Tetragonal InGaSe3 from first principles

This crystal was built from InAlO3 (I4/mcm; itself made from LaAlO3 by substitution) by replacing Al by Ga, then replacing O by Se.

Method
VASP relaxed the cell in PBEsol, with PBE PAW potentials (Ga_d, Se, In_d), a 520 eV cutoff, Gaussian smearing of 0.1 eV. A copy was also relaxed with the machine-learned potential MACE-MPA-0 and r2SCAN (VASP).

Computing times, on virtual CPUs of a shared server
Method | k-points | Work | Runs | Total CPU time
PBEsol (VASP) | 7×7×7 or 9×9×9 | 3 cells of 10 atoms, relaxed | 24 | 1.8 h
r2SCAN (VASP) | 7×7×7 or 9×9×9 | 3 cells of 10 atoms, relaxed | 13 | 4.6 h
MACE-MPA-0 | n/a | 3 cells of 10 atoms, relaxed, some with phonons | 45 | 0.3 min
This crystal was computed as one of a series. A total includes any relaxation, mostly from another method's geometry, and further runs for band edges, spin states, other properties or references, whose cells and meshes can differ.

A machine-learned potential finds that this structure, once disturbed, distorts and gains at least 379 meV per atom. The density of states is a broadened average over interpolated bands, and can be 20% or more from the value at the Fermi level itself.

Structure
data_InGaSe3
_symmetry_space_group_name_H-M 'I4/mcm'
_symmetry_Int_Tables_number 140
_cell_length_a 6.885
_cell_length_b 6.885
_cell_length_c 9.788
_cell_angle_alpha 90
_cell_angle_beta 90
_cell_angle_gamma 90
loop_
_atom_site_label
_atom_site_fract_x
_atom_site_fract_y
_atom_site_fract_z
Se1 0.1676 0.3324 0
Se2 0 0 0.25
Ga1 0 0 0
In1 0 0.5 0.25

Properties
Property | Method and value
Formation energy (eV/atom) | PBEsol gives −0.087, MACE-MPA-0 gives −0.114
Volume per atom (Å³) | PBEsol gives 23.20, MACE-MPA-0 gives 24.07, r2SCAN gives 23.90
Density of states at E_F (states/eV per atom) | PBEsol gives 0.55, r2SCAN gives 0.33

It has no band gap in PBEsol, and the states at the Fermi level are mainly Se p.

Stability
At 0 K, MACE-MPA-0 finds it unstable, with imaginary vibration at the zone centre (down to 107i cm⁻¹).